Relaxed structures from a DFT study of Cr on Ti's site in BaTiO3 (R3m)

They can include metastable forms and reference structures, such as a clean host or a free molecule. Learned potentials proposed many of the starting structures, and made any amorphous part.

A periodic cell (Ba12CrO36Ti11, net moment 2 μB), relaxed in DD-RSH-CAM:
60
Lattice="-5.6797 6.5584 -4.6628 2.8399 8.198 4.6628 5.6797 6.5584 -4.6628" pbc="T T T"
Ba 0.006 13.119 -9.3
O -2.848 9.765 -6.867
O 2.846 9.815 -6.884
O -1.422 12.293 -6.926
O 1.446 17.225 -6.887
O 1.287 12.324 -6.809
O -0.043 14.63 -6.801
Cr 0.004 13.119 -5.904
Ba 2.817 11.484 -4.682
O 2.841 6.523 -4.562
O 1.46 13.955 -4.561
O -2.849 6.501 -4.513
O -1.385 9.036 -4.543
O 1.369 9.062 -4.549
O 4.296 9.051 -4.543
O -0.031 11.454 -4.548
O -1.456 13.922 -4.549
O 4.217 13.963 -4.547
O 2.834 16.348 -4.545
Ti -0.01 9.845 -3.615
Ti 5.673 9.888 -3.633
Ti 2.83 14.751 -3.625
Ba 0.001 13.111 -2.351
Ba -2.858 8.193 -2.341
Ba 2.856 8.188 -2.348
Ba 5.683 13.133 -2.34
Ba 2.832 18.053 -2.35
O -1.401 5.757 -2.218
O 1.359 5.772 -2.218
O -0.011 8.158 -2.217
O -1.464 10.676 -2.215
O 1.476 10.687 -2.213
O 4.24 10.673 -2.226
O -2.845 13.065 -2.208
O 2.854 13.068 -2.218
O -1.379 15.577 -2.21
O 1.379 15.582 -2.205
O 4.307 15.611 -2.221
Ti -0.01 6.567 -1.294
Ti -2.847 11.474 -1.285
Ti 2.87 11.481 -1.29
Ti 0.005 16.382 -1.279
Ti 5.692 16.403 -1.291
Ba 2.857 4.925 -0.038
Ba 0.005 9.828 -0.025
Ba 5.685 9.837 -0.013
Ba 2.86 14.761 -0.018
O 1.365 2.476 0.142
O -0.003 4.883 0.104
O 1.455 7.397 0.115
O 2.856 9.772 0.117
O -1.366 12.311 0.118
O 1.397 12.31 0.105
O 4.308 12.321 0.117
O 7.066 12.312 0.097
Ti 2.851 8.183 1.045
Ti 0.044 13.081 1.033
Ti 5.731 13.147 1.066
Ba 2.87 11.469 2.313
O 1.389 9.051 2.444
